Relaxed structures: Cr3Ga

The amount of Ge in Cr3Ga was varied, by putting it in place of one Ga atom in cells of 32 and 16 atoms. In each cell the atoms and the lattice relaxed.

Cr3Ga (Pm-3n), relaxed in rSCAN (VASP):
{"group": "Pm-3n", "cell": {"a": 4.54}, "sites": [["Cr", "6c", 0, 0.5, 0.25], ["Ga", "2a", 0, 0, 0]]}

Ge substituting for Ga in Cr3Ga (Pm-3n), 12.5% Ge, relaxed in PBEsol (VASP):
{"group": "Im-3", "cell": {"a": 9.071}, "sites": [["Cr", "24g", 0, 0.1253, 0.2498], ["Cr", "24g", 0, 0.3747, 0.2501], ["Ga", "6b", 0, 0, 0.5], ["Ga", "8c", 0.25, 0.25, 0.25], ["Ge", "2a", 0, 0, 0]]}

Ge substituting for Ga in Cr3Ga (Pm-3n), 25% Ge, relaxed in PBEsol (VASP):
{"group": "Fm-3", "cell": {"a": 9.065}, "sites": [["Cr", "48h", 0, 0.2499, 0.1249], ["Ga", "4b", 0, 0, 0.5], ["Ga", "8c", 0.25, 0.25, 0.25], ["Ge", "4a", 0, 0, 0]]}

Ge substituting for Ga in Cr3Ga (Pm-3n), 25% Ge, relaxed in rSCAN (VASP):
{"group": "Fm-3", "cell": {"a": 9.079}, "sites": [["Cr", "48h", 0, 0.25, 0.1251], ["Ga", "4b", 0, 0, 0.5], ["Ga", "8c", 0.25, 0.25, 0.25], ["Ge", "4a", 0, 0, 0]]}
